Relaxed structures: BaCaAl8

In BaCaAl8, one Ba atom in 4 was replaced by K, Rb or Cs. All runs used one cell of 40 atoms, in which the atoms and the lattice relaxed.

K substituting for Ba in BaCaAl8 (Cmmm), 1 in 4, relaxed in PBE (VASP):
{"group": "Fmmm", "cell": {"a": 12.555, "b": 12.556, "c": 22.71}, "sites": [["Al", "8i", 0, 0, 0.193], ["Al", "8i", 0, 0, 0.3085], ["Al", "16j", 0.25, 0.25, 0.1921], ["Al", "16m", 0, 0.2481, 0.0578], ["Al", "16n", 0.248, 0, 0.0578], ["Al", "32p", 0.1254, 0.1244, 0.1252], ["Al", "32p", 0.1262, 0.1253, 0.3756], ["Ba", "4b", 0, 0, 0.5], ["Ba", "8c", 0, 0.25, 0.25], ["Ca", "8d", 0.25, 0, 0.25], ["Ca", "8e", 0.25, 0.25, 0], ["K", "4a", 0, 0, 0]]}

Rb substituting for Ba in BaCaAl8 (Cmmm), 1 in 4, relaxed in PBE (VASP):
{"group": "Fmmm", "cell": {"a": 12.582, "b": 12.583, "c": 22.725}, "sites": [["Al", "8i", 0, 0, 0.1918], ["Al", "8i", 0, 0, 0.3072], ["Al", "16j", 0.25, 0.25, 0.1921], ["Al", "16m", 0, 0.2498, 0.0581], ["Al", "16n", 0.2496, 0, 0.058], ["Al", "32p", 0.1255, 0.1245, 0.3749], ["Al", "32p", 0.1262, 0.1252, 0.125], ["Ba", "4b", 0, 0, 0.5], ["Ba", "8c", 0, 0.25, 0.25], ["Ca", "8d", 0.25, 0, 0.25], ["Ca", "8e", 0.25, 0.25, 0], ["Rb", "4a", 0, 0, 0]]}

Cs substituting for Ba in BaCaAl8 (Cmmm), 1 in 4, relaxed in PBE (VASP):
{"group": "Fmmm", "cell": {"a": 12.613, "b": 12.614, "c": 22.757}, "sites": [["Al", "8i", 0, 0, 0.1901], ["Al", "8i", 0, 0, 0.3054], ["Al", "16j", 0.25, 0.25, 0.1922], ["Al", "16m", 0, 0.2486, 0.4417], ["Al", "16n", 0.2484, 0, 0.4416], ["Al", "32p", 0.1234, 0.1246, 0.3739], ["Al", "32p", 0.1264, 0.1273, 0.1247], ["Ba", "4b", 0, 0, 0.5], ["Ba", "8d", 0.25, 0, 0.25], ["Ca", "8c", 0, 0.25, 0.25], ["Ca", "8e", 0.25, 0.25, 0], ["Cs", "4a", 0, 0, 0]]}
